Relaxed structures: Al3P2As

Biaxial strain was applied to Al3P2As in the (0001) plane. Positive strain is tensile. Indices refer to the conventional cell of the ordered crystal (P3m1). On the cubic axes of the simpler crystal in which P and As aren't told apart, (0001) is of the type {111}. The atoms and the rest of the lattice relaxed, so that the only stress is the imposed one.

Al3P2As (P3m1), -0.8% biaxial strain in the (0001) plane, relaxed in PBEsol (VASP):
{"group": "P3m1", "cell": {"a": 3.886, "c": 9.64}, "sites": [["Al", "1a", 0, 0, 0.9994], ["Al", "1b", "1/3", "2/3", 0.6727], ["Al", "1c", "2/3", "1/3", 0.3259], ["As", "1b", "1/3", "2/3", 0.4183], ["P", "1a", 0, 0, 0.7534], ["P", "1c", "2/3", "1/3", 0.0803]]}

Al3P2As (P3m1), -1.6% biaxial strain in the (0001) plane, relaxed in PBEsol (VASP):
{"group": "P3m1", "cell": {"a": 3.854, "c": 9.684}, "sites": [["Al", "1a", 0, 0, 0.9987], ["Al", "1b", "1/3", "2/3", 0.672], ["Al", "1c", "2/3", "1/3", 0.3252], ["As", "1b", "1/3", "2/3", 0.4191], ["P", "1a", 0, 0, 0.7541], ["P", "1c", "2/3", "1/3", 0.0809]]}

Al3P2As (P3m1), -2.4% biaxial strain in the (0001) plane, other dimensions held, relaxed in PBEsol (VASP):
{"group": "P3m1", "cell": {"a": 3.823, "c": 9.597}, "sites": [["Al", "1a", 0, 0, 0.9987], ["Al", "1b", "1/3", "2/3", 0.672], ["Al", "1c", "2/3", "1/3", 0.3251], ["As", "1b", "1/3", "2/3", 0.4193], ["P", "1a", 0, 0, 0.754], ["P", "1c", "2/3", "1/3", 0.0808]]}
